Relaxed structures: Y2SnTe4

In Y2SnTe4, one Sn atom in 5 was replaced by Pb or Bi. All runs used one cell of 35 atoms, in which the atoms and the lattice relaxed.

Y2SnTe4 (P-1), relaxed in r2SCAN:
{"group": "P-1", "cell": {"a": 4.412, "b": 7.64, "c": 8.555, "alpha": 114.91, "beta": 104.62, "gamma": 90.15}, "sites": [["Sn", "1a", 0, 0, 0], ["Te", "2i", 0.1282, 0.4554, 0.2517], ["Te", "2i", 0.3626, 0.016, 0.7245], ["Y", "2i", 0.2614, 0.2764, 0.5247]]}

Pb substituting for Sn in Y2SnTe4 (P-1), 1 in 5, relaxed in r2SCAN:
{"group": "P-1", "cell": {"a": 10.652, "b": 10.759, "c": 11.666, "alpha": 77.43, "beta": 75.46, "gamma": 88.7}, "sites": [["Pb", "1a", 0, 0, 0], ["Sn", "2i", 0.2006, 0.1998, 0.2007], ["Sn", "2i", 0.3996, 0.3998, 0.4002], ["Te", "2i", 0.0034, 0.26, 0.8001], ["Te", "2i", 0.1004, 0.3758, 0.3925], ["Te", "2i", 0.1018, 0.821, 0.8067], ["Te", "2i", 0.1955, 0.9414, 0.3985], ["Te", "2i", 0.2048, 0.4564, 0.0022], ["Te", "2i", 0.3018, 0.0222, 0.0087], ["Te", "2i", 0.3019, 0.5754, 0.5927], ["Te", "2i", 0.3936, 0.1419, 0.5984], ["Te", "2i", 0.4062, 0.6566, 0.2023], ["Te", "2i", 0.4979, 0.2236, 0.2077], ["Y", "2i", 0.0567, 0.5324, 0.808], ["Y", "2i", 0.1449, 0.6667, 0.3928], ["Y", "2i", 0.2575, 0.7307, 0.0086], ["Y", "2i", 0.3449, 0.8672, 0.5914], ["Y", "2i", 0.4568, 0.9312, 0.2089]]}

Pb substituting for Sn in Y2SnTe4 (P-1), 1 in 5, relaxed in PBEsol:
{"group": "P-1", "cell": {"a": 10.515, "b": 10.601, "c": 11.45, "alpha": 77.41, "beta": 75.45, "gamma": 89.06}, "sites": [["Pb", "1a", 0, 0, 0], ["Sn", "2i", 0.1997, 0.1994, 0.2007], ["Sn", "2i", 0.3995, 0.3994, 0.4], ["Te", "2i", 0.0062, 0.2597, 0.7974], ["Te", "2i", 0.1005, 0.3733, 0.3943], ["Te", "2i", 0.1014, 0.8232, 0.8049], ["Te", "2i", 0.1926, 0.9413, 0.401], ["Te", "2i", 0.2078, 0.4562, 0.9998], ["Te", "2i", 0.3016, 0.0243, 0.0072], ["Te", "2i", 0.3023, 0.5729, 0.5948], ["Te", "2i", 0.3902, 0.1419, 0.6008], ["Te", "2i", 0.4094, 0.6564, 0.1997], ["Te", "2i", 0.4976, 0.2258, 0.2059], ["Y", "2i", 0.0542, 0.5338, 0.8084], ["Y", "2i", 0.1478, 0.6646, 0.3926], ["Y", "2i", 0.2551, 0.7324, 0.009], ["Y", "2i", 0.3476, 0.8653, 0.5911], ["Y", "2i", 0.4545, 0.9328, 0.2095]]}

Pb substituting for Sn in Y2SnTe4 (P-1), 1 in 5, relaxed in HSE06:
{"group": "P-1", "cell": {"a": 10.599, "b": 10.777, "c": 11.65, "alpha": 77.57, "beta": 75.54, "gamma": 88.98}, "sites": [["Pb", "1a", 0, 0, 0], ["Sn", "2i", 0.2005, 0.1999, 0.2006], ["Sn", "2i", 0.3996, 0.3999, 0.4002], ["Te", "2i", 0.0035, 0.2599, 0.8014], ["Te", "2i", 0.0998, 0.378, 0.3912], ["Te", "2i", 0.1023, 0.819, 0.8079], ["Te", "2i", 0.1955, 0.9415, 0.3973], ["Te", "2i", 0.2049, 0.4566, 0.0033], ["Te", "2i", 0.3009, 0.5777, 0.5915], ["Te", "2i", 0.3026, 0.0202, 0.0098], ["Te", "2i", 0.3937, 0.1419, 0.5971], ["Te", "2i", 0.406, 0.6568, 0.2035], ["Te", "2i", 0.4989, 0.2216, 0.2089], ["Y", "2i", 0.0569, 0.5317, 0.8088], ["Y", "2i", 0.1444, 0.6675, 0.3921], ["Y", "2i", 0.2578, 0.7302, 0.0093], ["Y", "2i", 0.3445, 0.868, 0.5907], ["Y", "2i", 0.4571, 0.9307, 0.2096]]}

Bi substituting for Sn in Y2SnTe4 (P-1), 1 in 5, relaxed in r2SCAN:
{"group": "P-1", "cell": {"a": 10.649, "b": 10.686, "c": 11.607, "alpha": 77.48, "beta": 75.76, "gamma": 88.71}, "sites": [["Bi", "1a", 0, 0, 0], ["Sn", "2i", 0.2025, 0.2011, 0.202], ["Sn", "2i", 0.4004, 0.3997, 0.4008], ["Te", "2i", 0.0053, 0.2553, 0.8018], ["Te", "2i", 0.0998, 0.3761, 0.3932], ["Te", "2i", 0.1018, 0.8277, 0.8068], ["Te", "2i", 0.1939, 0.9436, 0.4005], ["Te", "2i", 0.2061, 0.4577, 0.0012], ["Te", "2i", 0.2994, 0.5754, 0.5964], ["Te", "2i", 0.3024, 0.0258, 0.0046], ["Te", "2i", 0.3931, 0.1427, 0.5996], ["Te", "2i", 0.4056, 0.6572, 0.2026], ["Te", "2i", 0.4964, 0.2273, 0.2057], ["Y", "2i", 0.0546, 0.5333, 0.8099], ["Y", "2i", 0.1463, 0.6682, 0.3933], ["Y", "2i", 0.2578, 0.7338, 0.0079], ["Y", "2i", 0.3474, 0.8672, 0.5913], ["Y", "2i", 0.4536, 0.9331, 0.2097]]}

Bi substituting for Sn in Y2SnTe4 (P-1), 1 in 5, relaxed in PBEsol:
{"group": "P-1", "cell": {"a": 10.489, "b": 10.527, "c": 11.378, "alpha": 77.45, "beta": 75.8, "gamma": 89.07}, "sites": [["Bi", "1a", 0, 0, 0], ["Sn", "2i", 0.201, 0.2016, 0.2025], ["Sn", "2i", 0.4001, 0.3996, 0.4006], ["Te", "2i", 0.0098, 0.2559, 0.7977], ["Te", "2i", 0.0996, 0.3733, 0.396], ["Te", "2i", 0.1006, 0.8305, 0.8035], ["Te", "2i", 0.1902, 0.9436, 0.4036], ["Te", "2i", 0.2101, 0.458, 0.9984], ["Te", "2i", 0.3, 0.5716, 0.599], ["Te", "2i", 0.301, 0.0298, 0.0025], ["Te", "2i", 0.3886, 0.1421, 0.6028], ["Te", "2i", 0.4097, 0.6577, 0.1992], ["Te", "2i", 0.4971, 0.2303, 0.2027], ["Y", "2i", 0.0516, 0.535, 0.8105], ["Y", "2i", 0.15, 0.6663, 0.3928], ["Y", "2i", 0.2539, 0.7362, 0.0087], ["Y", "2i", 0.3509, 0.8645, 0.5907], ["Y", "2i", 0.4508, 0.9353, 0.2106]]}
